Pd5PbGe (R3m)

The starting structure is that of Cu5Ge2 (R3m), with Cu replaced by Pd and half of the Ge replaced by Pb in one ordered arrangement.

PBE: plane-wave DFT (VASP), gave the structure

Computing times, on virtual CPUs of a shared server
Method | k-points | One run
PBE (VASP) | 10×10×10 | 2.8 min on 2 CPUs
One run is the wall time to compute the 7-atom cell from scratch, at fixed geometry with those k-points, plus any analysis of its bands, orbitals and charges, which differs between methods.

A machine-learned potential finds that this structure, once disturbed, distorts and gains at least 134 meV per atom. The density of states is a broadened average over interpolated bands, and can be 20% or more from the value at the Fermi level itself.

Property | PBE
Formation energy (eV/atom) | −0.160
Volume per atom (Å³) | 17.83
Density of states at E_F (states/eV per atom) | 0.60

It has no band gap in PBE, and the states at the Fermi level are mainly Pd d. The machine-learned potential SevenNet-l3i5 has no result, as it relaxes the crystal to another structure.

The crystal is trigonal (R3m). Its primitive cell in extended XYZ format, in Å:
7
Lattice="-4.5491 0 0 2.2745 -3.9396 0 2.2745 1.3132 6.9638" pbc="T T T"
Ge 0 0 0.004
Pd 0 0 5.26
Pd 0 -2.626 1.458
Pd 0 0 2.464
Pd 0 -2.626 4.482
Pd -2.275 -1.313 0.902
Pb 2.275 -1.313 3.71